Crystal record: SrLaZn2Sb2 (P-3m1)

This crystal was built from SrLaCu2Sb2 (P-3m1) by replacing Cu by Zn.

Our DFT code relaxed the cell in r2SCAN, with our DFT code's soft PAW datasets, plane waves to 500 eV, Gaussian smearing of 0.1 eV. A copy was also relaxed with PBEsol (our DFT code).

Computing times, on virtual CPUs of a shared AMD EPYC server
Method | k-points | One run
r2SCAN (our DFT code) | 9×9×4 | 41 s on 1 CPU
PBEsol (our DFT code) | 9×9×4 | 29 s on 1 CPU
OFR2 (VASP) | 9×9×4 | not given
revTPSS (VASP) | 9×9×4 | not given
HSE06 (our DFT code) | 7×7×3 | 45 s on 2 CPUs
One run is the wall time to compute the 6-atom cell from scratch, at fixed geometry with those k-points, plus any analysis of its bands, orbitals and charges, which differs between methods.

The plasma energy is the unscreened one, from the bands' slopes on the Fermi surface, which was sampled on a fine grid of its own, and not on the k-mesh. It is not the plasmon's energy, which is shifted by transitions between bands. Among metals that have been measured, Drude fits to optical data mostly come within 10% of such values for simple and noble metals. They are up to about 40% lower for transition metals and their compounds, and lower still for strongly correlated ones. The mean over directions is a root mean square. The resistivity is only the part that phonons cause in a perfect, ordered crystal, by the Boltzmann equation with harmonic phonons and no thermal expansion. In tests, half of 74 compounds measured 1.1 to 2 times r2SCAN's value, or 1.2 to 2.1 times PBEsol's, in part from their defects. A quarter measured more, carbides often several times as much, and a few about a third less than was computed. The mean over directions is the inverse of the mean conductivity, and is near a polycrystal's value.

data_SrLaZn2Sb2
_symmetry_space_group_name_H-M 'P-3m1'
_symmetry_Int_Tables_number 164
_cell_length_a 4.443
_cell_length_b 4.443
_cell_length_c 9.569
_cell_angle_alpha 90
_cell_angle_beta 90
_cell_angle_gamma 120
loop_
_atom_site_label
_atom_site_fract_x
_atom_site_fract_y
_atom_site_fract_z
Zn1 0.3333 0.6667 0.3126
Sr1 0 0 0
Sb1 0.6667 0.3333 0.2298
La1 0 0 0.5

At 0 K, r2SCAN finds no imaginary vibration in a supercell of 192 atoms.

Method | Formation energy (eV/atom) | Volume per atom (Å³) | Resistivity from phonons at 300 K (mean over directions), in μΩ cm | Drude plasma energy (mean over directions), in eV
r2SCAN | −0.809 | 27.26 | 77.7 | 3.16
PBEsol | −0.689 | 26.16 | 59.5 | 3.24

It has no band gap in r2SCAN. It has none in HSE06 either.